Crystal record: HfTaWN3 (P3m1)

HfTaWN3 was modelled from TiTaNbN3 (P3m1; itself made from NbN by substitution) by replacing Ti by V, then replacing V by Hf, then replacing Nb by W.

How was it computed?
Structure relaxed by r2SCAN in the program VASP. Relaxed separately: PBEsol (VASP), the machine-learned potential PET-OMAD-S and MS2 (VASP).

Computing times, on virtual CPUs of a shared Intel Xeon server
Method | k-points | One run
r2SCAN (VASP) | 15×15×5 | not given
r2SCAN (GPAW) | 15×15×5 | 3.9 min on 8 CPUs
PBEsol (VASP) | 15×15×5 | not given
MS2 (VASP) | 15×15×5 | not given
PET-OMAD-S | n/a | under 1 s on 1 CPU
One run is the wall time to compute the 6-atom cell from scratch, at fixed geometry with those k-points, plus any analysis of its bands, orbitals and charges, which differs between methods.

A machine-learned potential finds that this structure, once disturbed, distorts and gains at least 104 meV per atom. The density of states is a broadened average over interpolated bands, and can be 20% or more from the value at the Fermi level itself.

Where are the atoms?
The crystal is trigonal (P3m1). Its primitive cell in POSCAR format:
HfTaWN3
1.0
3.0975 0 0
-1.5488 2.6825 0
0 0 7.7671
N Hf W Ta
3 1 1 1
Direct
0 0 0.9989
0.6667 0.3333 0.3311
0.3333 0.6667 0.6675
0.3333 0.6667 0.1665
0.6667 0.3333 0.84
0 0 0.496

What does the calculation predict?
Property | Method and value
Formation energy (eV/atom) | r2SCAN gives −0.923, PBEsol gives −1.013, PET-OMAD-S gives −0.979, MS2 gives −0.831
Volume per atom (Å³) | r2SCAN gives 10.76, PBEsol gives 10.57, PET-OMAD-S gives 10.55, MS2 gives 10.60
Bulk modulus (GPa) | PET-OMAD-S gives 334
Density of states at E_F (states/eV per atom) | r2SCAN gives 0.38, PBEsol gives 0.39, MS2 gives 0.38

It has no band gap in r2SCAN, and the states at the Fermi level are mainly W d and Ta d.

What is known of its stability?
At 0 K, PET-OMAD-S finds it unstable, with imaginary vibration in a supercell of 24 atoms (down to 219i cm⁻¹).